Crystal record: WNiRu (Cmmm)

WNiRu was built from WNiAl (Cmmm; itself made from TiAl2 by substitution) by replacing Al by Ru.

r2SCAN: meta-GGA DFT (VASP), gave the structure
PBEsol: plane-wave DFT (VASP), relaxed for itself
RPA@r2SCAN: random-phase approximation (VASP), at the r2SCAN geometry

Computing times, on virtual CPUs of a shared Intel Xeon server
Method | k-points | One run
r2SCAN (VASP) | 9×9×9 | not given
r2SCAN (GPAW) | 9×9×9 | 8.3 min on 8 CPUs
PBEsol (VASP) | 9×9×9 | not given
rSCAN (VASP) | 9×9×9 | not given
RPA@r2SCAN (VASP) | n/a | not given
One run is the wall time to compute the 6-atom cell from scratch, at fixed geometry with those k-points, plus any analysis of its bands, orbitals and charges, which differs between methods. The RPA's time for a cell covers about twenty starts of its program, on the primitive cell and several k-meshes, which count as one run.

The cell's proportions changed by 25% as it relaxed. The properties listed below are for a state with no moment on Ni. The RPA's numerical error is about 5 meV per atom in a crystal with a clear gap and 15 in one without, or at times three times that, so it doesn't resolve smaller differences. Its formation energies count from magnetic elements whose own energies can be 0.1 to 0.2 eV per atom off. The density of states is a broadened average over interpolated bands, and can be 20% or more from the value at the Fermi level itself.

Orthorhombic, Cmmm (No. 65), with a = 3.758 Å, b = 11.387 Å, c = 3.742 Å
Ru 4j (0, 0.3410, 1/2)
Ni 2b (0, 1/2, 0), 2d (0, 0, 1/2)
W 4i (0, 0.1609, 0)

In r2SCAN it is unstable against its elements.

Property | Method and value
Formation energy (eV/atom) | r2SCAN gives 0.100, PBEsol gives 0.059, RPA@r2SCAN gives 0.122
Volume per atom (Å³) | r2SCAN gives 13.34, PBEsol gives 13.16
Density of states at E_F (states/eV per atom) | r2SCAN gives 1.02, PBEsol gives 1.05

It has no band gap in r2SCAN, and the states at the Fermi level are mainly W d, Ru d and Ni d. The machine-learned potential SevenNet-l3i5 has no result, as it relaxes the crystal to another structure.